Relaxed structures: InGa2Al2Sb5

Biaxial strain was applied to InGa2Al2Sb5 in the (010) plane. Positive strain is tensile. Indices refer to the conventional cell of the ordered crystal (Cm). The atoms and the rest of the lattice relaxed, so that the only stress is the imposed one.

InGa2Al2Sb5 (Cm), +0.8% biaxial strain in the (010) plane, relaxed in PBE (VASP):
{"group": "Cm", "cell": {"a": 14.894, "b": 4.439, "c": 11.004, "beta": 119.52}, "sites": [["Al", "2a", 0.0973, 0.5, 0.3927], ["Al", "2a", 0.398, 0, 0.598], ["Ga", "2a", 0.0031, 0, 0.0034], ["Ga", "2a", 0.302, 0.5, 0.2074], ["In", "2a", 0.2015, 0, 0.8014], ["Sb", "2a", 0.0908, 0.5, 0.6339], ["Sb", "2a", 0.2024, 0, 0.0628], ["Sb", "2a", 0.2977, 0.5, 0.4518], ["Sb", "2a", 0.4097, 0, 0.8523], ["Sb", "2a", 0.4975, 0.5, 0.2463]]}

InGa2Al2Sb5 (Cm), +1.6% biaxial strain in the (010) plane, relaxed in PBE (VASP):
{"group": "Cm", "cell": {"a": 15.012, "b": 4.421, "c": 11.092, "beta": 119.52}, "sites": [["Al", "2a", 0.1017, 0.5, 0.4016], ["Al", "2a", 0.4024, 0, 0.6066], ["Ga", "2a", 0.1977, 0, 0.7923], ["Ga", "2a", 0.4965, 0.5, 0.9962], ["In", "2a", 0.2982, 0.5, 0.1981], ["Sb", "2a", 0.0027, 0, 0.7541], ["Sb", "2a", 0.0908, 0.5, 0.1482], ["Sb", "2a", 0.2025, 0, 0.5487], ["Sb", "2a", 0.2979, 0.5, 0.9378], ["Sb", "2a", 0.4096, 0, 0.3665]]}

InGa2Al2Sb5 (Cm), +2.4% biaxial strain in the (010) plane, relaxed in PBE (VASP):
{"group": "Cm", "cell": {"a": 15.131, "b": 4.405, "c": 11.179, "beta": 119.52}, "sites": [["Al", "2a", 0.1013, 0.5, 0.4013], ["Al", "2a", 0.4021, 0, 0.606], ["Ga", "2a", 0.1976, 0, 0.792], ["Ga", "2a", 0.4963, 0.5, 0.9958], ["In", "2a", 0.2979, 0.5, 0.1977], ["Sb", "2a", 0.0028, 0, 0.7543], ["Sb", "2a", 0.0911, 0.5, 0.1487], ["Sb", "2a", 0.2028, 0, 0.5492], ["Sb", "2a", 0.2982, 0.5, 0.9383], ["Sb", "2a", 0.4098, 0, 0.3668]]}

InGa2Al2Sb5 (Cm), +2.4% biaxial strain in the (010) plane, other dimensions held, relaxed in PBE (VASP):
{"group": "Cm", "cell": {"a": 15.131, "b": 4.459, "c": 11.179, "beta": 119.52}, "sites": [["Al", "2a", 0.1017, 0.5, 0.4017], ["Al", "2a", 0.4023, 0, 0.6063], ["Ga", "2a", 0.1978, 0, 0.7925], ["Ga", "2a", 0.4965, 0.5, 0.9962], ["In", "2a", 0.2984, 0.5, 0.1985], ["Sb", "2a", 0.0024, 0, 0.7537], ["Sb", "2a", 0.0909, 0.5, 0.1483], ["Sb", "2a", 0.2025, 0, 0.5486], ["Sb", "2a", 0.2979, 0.5, 0.9379], ["Sb", "2a", 0.4096, 0, 0.3663]]}
